Relaxed structures: Sn2SeTe

In Sn2SeTe, every Sn atom was replaced by Cd or Pb. Each began in the structure of Sn2SeTe, and the atoms and the lattice relaxed within its symmetry.

Sn2SeTe (P4/mmm), unstable to distortion according to a learned potential, relaxed in LDA (VASP):
{"group": "P4/mmm", "cell": {"a": 4.304, "c": 6.088}, "sites": [["Se", "1b", 0, 0, 0.5], ["Sn", "1a", 0, 0, 0], ["Sn", "1d", 0.5, 0.5, 0.5], ["Te", "1c", 0.5, 0.5, 0]]}

Cd2SeTe (P4/mmm), unstable to distortion according to a learned potential, relaxed in LDA (VASP):
{"group": "P4/mmm", "cell": {"a": 4.074, "c": 5.796}, "sites": [["Cd", "1a", 0, 0, 0], ["Cd", "1d", 0.5, 0.5, 0.5], ["Se", "1b", 0, 0, 0.5], ["Te", "1c", 0.5, 0.5, 0]]}

Pb2SeTe (P4/mmm), unstable to distortion according to a learned potential, relaxed in LDA (VASP):
{"group": "P4/mmm", "cell": {"a": 4.407, "c": 6.232}, "sites": [["Pb", "1a", 0, 0, 0], ["Pb", "1d", 0.5, 0.5, 0.5], ["Se", "1b", 0, 0, 0.5], ["Te", "1c", 0.5, 0.5, 0]]}

Cd2SeTe (P4/mmm), held on the lattice of Sn2SeTe, relaxed in r2SCAN (VASP):
{"group": "P4/mmm", "cell": {"a": 4.386, "c": 6.216}, "sites": [["Cd", "1a", 0, 0, 0], ["Cd", "1d", 0.5, 0.5, 0.5], ["Se", "1b", 0, 0, 0.5], ["Te", "1c", 0.5, 0.5, 0]]}

Cd2SeTe (P4/mmm), held on the lattice of Sn2SeTe, relaxed in PBEsol (GPAW):
{"group": "P4/mmm", "cell": {"a": 4.323, "c": 6.131}, "sites": [["Cd", "1a", 0, 0, 0], ["Cd", "1d", 0.5, 0.5, 0.5], ["Se", "1b", 0, 0, 0.5], ["Te", "1c", 0.5, 0.5, 0]]}

Cd2SeTe (P4/mmm), held on the lattice of Sn2SeTe, relaxed in LDA (VASP):
{"group": "P4/mmm", "cell": {"a": 4.299, "c": 6.098}, "sites": [["Cd", "1a", 0, 0, 0], ["Cd", "1d", 0.5, 0.5, 0.5], ["Se", "1b", 0, 0, 0.5], ["Te", "1c", 0.5, 0.5, 0]]}
